Cubic TaFe4Zn from first principles

The starting structure is a calculated one from the Open Quantum Materials Database.

How was it computed?
The geometry is from PBEsol (VASP, 450 eV cutoff) under symmetry constraints. Single-point runs followed with the hybrid HSE06 (our DFT code). Values from the machine-learned potential MACE-MPA-0 follow a separate relaxation.

Computing times, on virtual CPUs of a shared AMD EPYC server
Method | k-points | One run
PBEsol (VASP) | 11×11×11 | not given
mBEEF (VASP) | 11×11×11 | not given
r2SCAN (our DFT code) | 11×11×11 | 74 s on 1 CPU
HSE06 (our DFT code) | 10×10×10 | 2.5 min on 16 CPUs
HISS (our DFT code) | 10×10×10 | 73 s on 16 CPUs
MACE-MPA-0 | n/a | under 1 s on 1 CPU
PBEsol+DMFT (w2dynamics) | 8×8×8 | not given
One run is the wall time to compute the 6-atom cell from scratch, at fixed geometry with those k-points, plus any analysis of its bands, orbitals and charges, which differs between methods. DMFT's k-points and times are for primitive cells, which can have fewer atoms, and one run covers its bands and all the iterations of its loop.

The orbital moments come from the runs for the magnetic anisotropy, which add spin-orbit coupling to each method's collinear density on a finer k-mesh than the one listed (in the first method, 12×12×12), with the spins along a cube axis. The element is Fe. Such a moment is a mean over its atoms, is positive along an atom's spin, and counts only what lies near the atom, in a way that differs between programs. In tests, PBEsol's were about right for Ni, but 25 to 40% below the measured ones for Fe and Co. HSE06 tends to make a metal's bands too wide and its moments too large, so a GGA is often nearer to measurement. The spins were started parallel, and another order may lie lower.

Where are the atoms?
The crystal is cubic (F-43m). Its primitive cell in extended XYZ format, in Å:
6
Lattice="0 3.3085 3.3085 3.3085 0 3.3085 3.3085 3.3085 0" pbc="T T T"
Fe 4.132 2.485 4.132
Fe 4.132 4.132 2.485
Fe 2.485 2.485 2.485
Fe 2.485 4.132 4.132
Zn 4.963 4.963 4.963
Ta 0 0 0

What is known of its stability?
At 0 K, PBEsol in our DFT code finds no imaginary vibration at the zone centre.

What does the calculation predict?
Property | Method and value
Formation energy (eV/atom) | PBEsol gives −0.151, MACE-MPA-0 gives −0.103
Spin moment per atom (μB) | PBEsol gives 0.93, HSE06 gives 1.38
Volume per atom (Å³) | PBEsol gives 12.07, MACE-MPA-0 gives 12.89
Orbital moment of the most magnetic element (μB) | PBEsol gives 0.052

It has no band gap in PBEsol, and the states at the Fermi level are mainly Fe d. It has none in HSE06 or HISS either. Dynamical mean-field theory (PBEsol+DMFT in w2dynamics; U = 6.6 eV and J = 0.82 eV on Fe d) describes the paramagnet at 600 K. Such results depend on U and J. The paramagnet is a metal whose quasiparticles are damped, so its mass enhancement is rough. It has a mass enhancement of 2.2 and unscreened d moments of up to 0.8 μB.